Relaxed structures: Pd3Pt9Al4

In Pd3Pt9Al4, every Pd atom was replaced by Ni, Cu or Ir. Each began in the structure of Pd3Pt9Al4, and the atoms and the lattice relaxed within its symmetry.

Pd3Pt9Al4 (Amm2), relaxed in r2SCAN (VASP):
{"group": "Amm2", "cell": {"a": 7.892, "b": 7.73, "c": 7.704}, "sites": [["Al", "4c", 0.2628, 0, 0.9982], ["Al", "4c", 0.2637, 0, 0.5009], ["Pd", "2a", 0, 0, 0.691], ["Pd", "4e", 0.5, 0.2343, 0.4996], ["Pt", "2a", 0, 0, 0.3124], ["Pt", "2b", 0.5, 0, 0.2335], ["Pt", "2b", 0.5, 0, 0.7649], ["Pt", "4d", 0, 0.1898, 0.0007], ["Pt", "8f", 0.2469, 0.2497, 0.2499]]}

Ni3Pt9Al4 (Amm2), relaxed in PBEsol (VASP):
{"group": "Amm2", "cell": {"a": 7.862, "b": 7.539, "c": 7.394}, "sites": [["Al", "4c", 0.2659, 0, 0.9997], ["Al", "4c", 0.2674, 0, 0.5019], ["Ni", "2a", 0, 0, 0.6932], ["Ni", "4e", 0.5, 0.244, 0.4991], ["Pt", "2a", 0, 0, 0.3149], ["Pt", "2b", 0.5, 0, 0.2442], ["Pt", "2b", 0.5, 0, 0.7563], ["Pt", "4d", 0, 0.1915, 0.9996], ["Pt", "8f", 0.2507, 0.2462, 0.7477]]}

Cu3Pt9Al4 (Amm2), relaxed in PBEsol (VASP):
{"group": "Amm2", "cell": {"a": 7.972, "b": 7.645, "c": 7.324}, "sites": [["Al", "4c", 0.2546, 0, 0.0008], ["Al", "4c", 0.2635, 0, 0.499], ["Cu", "2a", 0, 0, 0.7036], ["Cu", "4e", 0.5, 0.2429, 0.4989], ["Pt", "2a", 0, 0, 0.3079], ["Pt", "2b", 0.5, 0, 0.2395], ["Pt", "2b", 0.5, 0, 0.7604], ["Pt", "4d", 0, 0.1997, 0.0007], ["Pt", "8f", 0.2516, 0.2455, 0.7474]]}

Ir3Pt9Al4 (Amm2), relaxed in PBEsol (VASP):
{"group": "Amm2", "cell": {"a": 7.834, "b": 7.644, "c": 7.684}, "sites": [["Al", "4c", 0.2677, 0, 0.5002], ["Al", "4c", 0.2686, 0, 0], ["Ir", "2a", 0, 0, 0.6856], ["Ir", "4e", 0.5, 0.2427, 0.5001], ["Pt", "2a", 0, 0, 0.3157], ["Pt", "2b", 0.5, 0, 0.2434], ["Pt", "2b", 0.5, 0, 0.7575], ["Pt", "4d", 0, 0.1869, 0.9999], ["Pt", "8f", 0.2472, 0.2485, 0.7493]]}

Ni3Pt9Al4 (Amm2), held on the lattice of Pd3Pt9Al4, relaxed in r2SCAN (VASP):
{"group": "Amm2", "cell": {"a": 7.892, "b": 7.73, "c": 7.704}, "sites": [["Al", "4c", 0.2672, 0, 0.5025], ["Al", "4c", 0.2676, 0, 0.9992], ["Ni", "2a", 0, 0, 0.6942], ["Ni", "4e", 0.5, 0.2444, 0.4985], ["Pt", "2a", 0, 0, 0.3194], ["Pt", "2b", 0.5, 0, 0.2449], ["Pt", "2b", 0.5, 0, 0.7558], ["Pt", "4d", 0, 0.188, 0.9995], ["Pt", "8f", 0.2499, 0.245, 0.7465]]}

Ni3Pt9Al4 (Amm2), held on the lattice of Pd3Pt9Al4, relaxed in PBEsol (VASP):
{"group": "Amm2", "cell": {"a": 7.855, "b": 7.683, "c": 7.662}, "sites": [["Al", "4c", 0.2657, 0, 0.5023], ["Al", "4c", 0.2665, 0, 0.9994], ["Ni", "2a", 0, 0, 0.6972], ["Ni", "4e", 0.5, 0.2439, 0.4989], ["Pt", "2a", 0, 0, 0.3123], ["Pt", "2b", 0.5, 0, 0.2448], ["Pt", "2b", 0.5, 0, 0.7558], ["Pt", "4d", 0, 0.1928, 0.9997], ["Pt", "8f", 0.2501, 0.2456, 0.7473]]}
